Relaxed structures: Ba2LuNbO6

One point defect at a time was put into Ba2LuNbO6: O vacancy; Ba vacancy; Lu-on-Ba antisite. The perfect cell has 30 atoms. Its lattice was held, and the atoms relaxed.

A neutral O vacancy in Ba2LuNbO6 (Fm-3m), 30-atom cell, spin-polarized, relaxed in PBE (VASP):
{"group": "Fmm2", "cell": {"a": 8.447, "b": 25.34, "c": 8.447}, "sites": [["Ba", "8b", 0.25, 0.25, 0.4156], ["Ba", "16e", 0.2478, 0.0853, 0.4129], ["Lu", "4a", 0, 0, 0.6666], ["Lu", "8c", 0, 0.1669, 0.1659], ["Nb", "4a", 0, 0, 0.1603], ["Nb", "8c", 0, 0.1667, 0.6656], ["O", "4a", 0, 0, 0.9259], ["O", "8c", 0, 0.0781, 0.1809], ["O", "8c", 0, 0.087, 0.6615], ["O", "8c", 0, 0.1657, 0.9047], ["O", "8c", 0, 0.1677, 0.428], ["O", "8c", 0, 0.2459, 0.6679], ["O", "8d", 0.236, 0, 0.1728], ["O", "16e", 0.2384, 0.1663, 0.6663]]}

A neutral Ba vacancy in Ba2LuNbO6 (Fm-3m), 30-atom cell, spin-polarized, relaxed in PBE (VASP):
{"group": "I-4m2", "cell": {"a": 5.973, "c": 25.34}, "sites": [["Ba", "2d", 0, 0.5, 0.75], ["Ba", "4f", 0, 0.5, 0.0874], ["Ba", "4f", 0, 0.5, 0.5838], ["Lu", "2b", 0, 0, 0.5], ["Lu", "4e", 0, 0, 0.1689], ["Nb", "2a", 0, 0, 0], ["Nb", "4e", 0, 0, 0.3307], ["O", "4e", 0, 0, 0.0791], ["O", "4e", 0, 0, 0.2552], ["O", "4e", 0, 0, 0.4137], ["O", "8g", 0.2374, 0.2374, 0], ["O", "16j", 0.2304, 0.2434, 0.6623]]}

A neutral Lu-on-Ba antisite in Ba2LuNbO6 (Fm-3m), 30-atom cell, spin-polarized, relaxed in PBE (VASP):
30
Lattice="-4.2233 0 4.2233 -4.2233 0 -4.2233 0 -12.67 4.2233" pbc="T T T"
O -4.146 -4.265 -2.196
O -4.583 -0.025 -1.897
Nb -4.284 -8.457 -0.077
O -6.431 -4.354 -0.074
O -2.283 -0.023 -0.116
O -4.09 -6.498 -0.026
Lu -4.239 -4.202 0.002
O -2.027 -4.129 0.078
O -4.424 -1.991 0.055
O -4.112 -10.478 0.187
Ba -6.369 -10.627 1.967
O -3.667 -8.594 1.988
Ba -2.091 -6.257 2.039
Ba -6.33 -6.204 2.129
Ba -2.142 -2.154 2.111
Ba -6.338 -2.06 2.129
O -3.983 -0.074 2.086
O -4.3 -4.248 2.213
O -6.366 -8.663 3.913
Lu -4.112 -8.438 4.096
Lu -0.03 -12.659 4.243
O -4.324 -6.274 4.23
Nb -4.216 -4.214 4.231
Nb -4.255 -12.661 4.264
O -4.119 -2.206 4.278
O -4.343 -10.621 4.408
O -1.971 -8.373 4.626
O -6.298 -12.396 4.718
Lu -6.336 -10.224 5.511
O -4.682 -8.682 6.439
